Relaxed structures: Sn2Ge3

One point defect at a time was put into Sn2Ge3: Ge vacancy (site 1 of 3); Ge vacancy (site 3 of 3); Li interstitial. The perfect cell has 30 atoms. Its lattice was held, and the atoms relaxed.

Sn2Ge3 (C2/m), relaxed in PBEsol:
{"group": "C2/m", "cell": {"a": 7.368, "b": 4.254, "c": 17.732, "beta": 97.96}, "sites": [["Ge", "4i", 0.0234, 0.5, 0.5705], ["Ge", "4i", 0.0824, 0, 0.2472], ["Ge", "4i", 0.1291, 0, 0.3877], ["Sn", "4i", 0.1782, 0.5, 0.0344], ["Sn", "4i", 0.2314, 0.5, 0.1947]]}

Sn2Ge3 (C2/m), relaxed in r2SCAN:
{"group": "C2/m", "cell": {"a": 7.398, "b": 4.271, "c": 17.702, "beta": 98.01}, "sites": [["Ge", "4i", 0.0235, 0.5, 0.5705], ["Ge", "4i", 0.0823, 0, 0.2469], ["Ge", "4i", 0.1292, 0, 0.3874], ["Sn", "4i", 0.1779, 0.5, 0.0337], ["Sn", "4i", 0.2316, 0.5, 0.1947]]}

A neutral Ge vacancy (site 1 of 3) in Sn2Ge3 (C2/m), 30-atom cell, relaxed in PBEsol:
29
Lattice="0 7.3678 0 6.3807 -3.6839 0 -2.1269 -1.228 -17.5607" pbc="T T T"
Sn 0.033 -0.025 -16.92
Sn 4.221 -0.019 -16.908
Sn 2.121 3.725 -16.92
Sn -0.006 0.005 -14.067
Sn 4.262 0.005 -14.051
Sn 2.128 3.676 -14.067
Ge 2.122 -1.231 -13.114
Ge 0.006 2.454 -13.097
Ge 4.255 2.462 -13.097
Ge 2.122 -1.231 -10.615
Ge 0.006 2.453 -10.606
Ge 4.255 2.463 -10.606
Ge 4.253 -2.434 -9.853
Ge 2.146 1.217 -9.853
Ge -0.017 4.902 -9.85
Ge 4.252 -2.442 -7.349
Ge 2.138 1.22 -7.349
Ge -0.013 4.904 -7.344
Ge -0.001 0.002 -6.621
Ge 2.128 3.682 -6.621
Ge 4.248 -0.003 -6.434
Ge -0.002 0.004 -4.134
Ge 2.129 3.681 -4.134
Sn 2.546 -0.986 -3.617
Sn 4.26 1.975 -3.601
Sn -0.414 2.702 -3.601
Sn 2.103 -1.242 -0.731
Sn 0.015 2.448 -0.718
Sn 4.254 2.472 -0.718

A neutral Ge vacancy (site 1 of 3) in Sn2Ge3 (C2/m), 30-atom cell, relaxed in r2SCAN:
29
Lattice="0 7.3981 0 6.4069 -3.699 0 -2.1356 -1.233 -17.5296" pbc="T T T"
Sn 2.169 -3.587 -16.875
Sn 0.114 -0.027 -16.875
Sn -1.997 3.779 -16.915
Sn -0.019 -0.014 -14.025
Sn 4.274 0.002 -14.047
Sn 2.114 3.69 -14.025
Ge 2.119 -1.242 -13.098
Ge -0.02 2.456 -13.09
Ge 4.252 2.454 -13.09
Ge 2.069 -1.272 -10.603
Ge -0.06 2.432 -10.605
Ge 4.211 2.431 -10.605
Ge 4.206 -2.491 -9.871
Ge 2.081 1.189 -9.871
Ge -0.093 4.878 -9.807
Ge 4.151 -2.536 -7.389
Ge 2.015 1.164 -7.389
Ge -0.131 4.856 -7.274
Ge -0.116 -0.033 -6.619
Ge 2.049 3.615 -6.619
Ge 4.057 -0.123 -6.482
Ge 0.079 0.093 -4.15
Ge 2.256 3.721 -4.15
Sn 2.681 -0.918 -3.827
Sn 4.422 2.141 -3.421
Sn -0.207 2.759 -3.421
Sn 2.257 -1.163 -0.84
Sn 0.103 2.5 -0.579
Sn 4.352 2.538 -0.579

A neutral Ge vacancy (site 3 of 3) in Sn2Ge3 (C2/m), 30-atom cell, relaxed in PBEsol:
29
Lattice="0 7.3678 0 6.3807 -3.6839 0 -2.1269 -1.228 -17.5607" pbc="T T T"
Sn 0.029 0.017 -16.756
Sn 4.256 -0.013 -16.75
Sn 2.117 3.693 -16.75
Sn -0.41 -0.236 -13.875
Sn 4.259 0.487 -13.865
Sn 2.551 3.445 -13.865
Ge 2.132 -1.224 -13.342
Ge 0.006 2.459 -13.342
Ge 4.246 2.452 -11.042
Ge 2.121 -1.232 -10.855
Ge -0.006 2.453 -10.855
Ge 4.248 -2.474 -10.129
Ge 2.132 1.231 -10.127
Ge -0.019 4.916 -10.129
Ge 4.251 -2.48 -7.624
Ge 2.141 1.236 -7.623
Ge -0.022 4.922 -7.624
Ge 0.003 0.001 -6.86
Ge 4.25 -0.008 -6.87
Ge 2.118 3.685 -6.87
Ge 0.004 0.002 -4.362
Ge 4.251 -0.007 -4.379
Ge 2.119 3.685 -4.379
Sn 2.133 -1.233 -3.408
Sn -0.002 2.464 -3.408
Sn 4.245 2.451 -3.425
Sn 2.098 -1.206 -0.555
Sn 0.005 2.42 -0.555
Sn 4.295 2.48 -0.569

A neutral Ge vacancy (site 3 of 3) in Sn2Ge3 (C2/m), 30-atom cell, relaxed in r2SCAN:
29
Lattice="0 7.3981 0 6.4069 -3.699 0 -2.1356 -1.233 -17.5296" pbc="T T T"
Sn 4.19 -0.072 -16.865
Sn 2.033 3.665 -16.865
Sn -0.122 -0.07 -16.606
Sn 4.121 0.326 -14.023
Sn 2.342 3.406 -14.023
Sn -0.543 -0.313 -13.62
Ge 2.057 -1.326 -13.295
Ge -0.12 2.445 -13.295
Ge 4.485 2.589 -10.962
Ge 2.252 -1.2 -10.826
Ge 0.086 2.55 -10.826
Ge 2.267 1.309 -10.171
Ge 4.391 -2.396 -10.055
Ge 0.12 5.001 -10.055
Ge 4.336 -2.441 -7.573
Ge 2.229 1.287 -7.637
Ge 0.054 4.976 -7.573
Ge 0.067 0.038 -6.841
Ge 4.331 0.035 -6.839
Ge 2.196 3.733 -6.839
Ge 4.29 0.012 -4.355
Ge 2.156 3.71 -4.355
Ge 0.016 0.009 -4.347
Sn 2.154 -1.219 -3.419
Sn 0.022 2.475 -3.419
Sn 4.268 2.464 -3.397
Sn 2.021 -1.206 -0.57
Sn -0.034 2.354 -0.57
Sn 4.133 2.386 -0.53

A neutral Li interstitial in Sn2Ge3 (C2/m), 30-atom cell, relaxed in PBEsol:
31
Lattice="0 7.3678 0 6.3807 -3.6839 0 -2.1269 -1.228 -17.5607" pbc="T T T"
Sn 0.018 -0.009 -16.978
Sn 4.256 0.02 -16.978
Sn 2.111 3.675 -16.976
Li 4.254 -2.456 -15.337
Sn 0.1 -0.06 -14.125
Sn 4.252 0.116 -14.125
Sn 2.024 3.624 -14.124
Ge 2.208 -1.276 -13.177
Ge -0.083 2.408 -13.177
Ge 4.253 2.55 -13.177
Ge 2.135 -1.233 -10.705
Ge -0.01 2.45 -10.705
Ge 4.253 2.465 -10.705
Ge 4.254 -2.456 -9.99
Ge 2.127 1.228 -10.019
Ge 0 4.912 -10.019
Ge 4.253 -2.456 -7.524
Ge 2.126 1.228 -7.545
Ge -0.001 4.911 -7.545
Ge 0.003 0 -6.834
Ge 4.255 0.002 -6.834
Ge 2.125 3.683 -6.834
Ge 0.002 -0.01 -4.367
Ge 4.247 0.007 -4.367
Ge 2.133 3.688 -4.367
Sn 0 2.456 -3.482
Sn 2.129 -1.228 -3.447
Sn 4.255 2.458 -3.447
Sn 0 2.456 -0.651
Sn 2.129 -1.227 -0.629
Sn 4.255 2.457 -0.629

A neutral Li interstitial in Sn2Ge3 (C2/m), 30-atom cell, relaxed in r2SCAN:
31
Lattice="0 7.3981 0 6.4069 -3.699 0 -2.1356 -1.233 -17.5296" pbc="T T T"
Sn 0.017 -0.009 -16.956
Sn 4.272 0.019 -16.956
Sn 2.12 3.69 -16.955
Li 4.271 -2.466 -15.318
Sn 0.088 -0.052 -14.092
Sn 4.27 0.102 -14.092
Sn 2.047 3.648 -14.092
Ge 2.201 -1.271 -13.153
Ge -0.067 2.427 -13.153
Ge 4.271 2.542 -13.153
Ge 2.143 -1.238 -10.682
Ge -0.008 2.461 -10.682
Ge 4.271 2.475 -10.682
Ge 4.271 -2.466 -9.978
Ge 2.135 1.233 -10.002
Ge 0 4.932 -10.002
Ge 4.271 -2.466 -7.514
Ge 2.135 1.233 -7.531
Ge 0 4.932 -7.531
Ge 0.002 -0.001 -6.824
Ge 4.271 0.002 -6.824
Ge 2.134 3.698 -6.824
Ge 0.002 -0.01 -4.357
Ge 4.264 0.006 -4.357
Ge 2.143 3.703 -4.357
Sn -0.001 2.466 -3.483
Sn 2.137 -1.233 -3.445
Sn 4.272 2.467 -3.445
Sn 2.137 -1.233 -0.617
Sn 0 2.466 -0.646
Sn 4.272 2.467 -0.617
